Hexagonal K2HgZnAs2 from first principles

The starting structure is that of KHgAs (P6_3/mmc), with half of the Hg replaced by Zn in one ordered arrangement.

Method
We optimised the atoms and lattice with plane-wave PBEsol in our DFT code, keeping the symmetry. For comparison we relaxed it with the machine-learned potential PET-OMat-S, r2SCAN (our DFT code) and PBE+D3 (Quantum ESPRESSO).

Computing times, on virtual CPUs of a shared Intel Xeon (Granite Rapids) server
Method | k-points | One run
PBEsol (our DFT code) | 10×10×4 | 90 s on 1 CPU
PBE+D3 (Quantum ESPRESSO) | 10×10×4 | not given
r2SCAN (our DFT code) | 10×10×4 | 83 s on 1 CPU
HSEsol (our DFT code) | 6×6×2 | 2.6 min on 2 CPUs
PET-OMat-S | n/a | under 1 s on 1 CPU
One run is the wall time to compute the 6-atom cell from scratch, at fixed geometry with those k-points, plus any analysis of its bands, orbitals and charges, which differs between methods.

Structure
The crystal is hexagonal (P-6m2). Its primitive cell in extended XYZ format, in Å:
6
Lattice="4.3823 0 0 -2.1911 3.7952 0 0 0 10.0585" pbc="T T T"
K 0 0 2.55
K 0 0 7.509
Zn 0 2.53 5.029
As 2.191 1.265 5.029
As 0 2.53 0
Hg 2.191 1.265 0

Properties
Formation energy (eV/atom): PBEsol gives −0.373, PET-OMat-S gives −0.384, r2SCAN gives −0.500, PBE+D3 gives −0.382
Volume per atom (Å³): PBEsol gives 27.88, PET-OMat-S gives 29.86, r2SCAN gives 28.32, PBE+D3 gives 28.83
Bulk modulus (GPa): PBEsol gives 32, PET-OMat-S gives 28
Shear modulus (GPa): PBEsol gives 19, PET-OMat-S gives 17
Highest TO phonon at Γ (cm⁻¹): PBEsol gives 194, PET-OMat-S gives 182

It has no band gap in PBEsol.

Stability
At 0 K, PBEsol finds no imaginary vibration at the zone centre, though local-orbital LDA in the program SIESTA finds it unstable, with imaginary vibration at the zone centre (down to 37i cm⁻¹).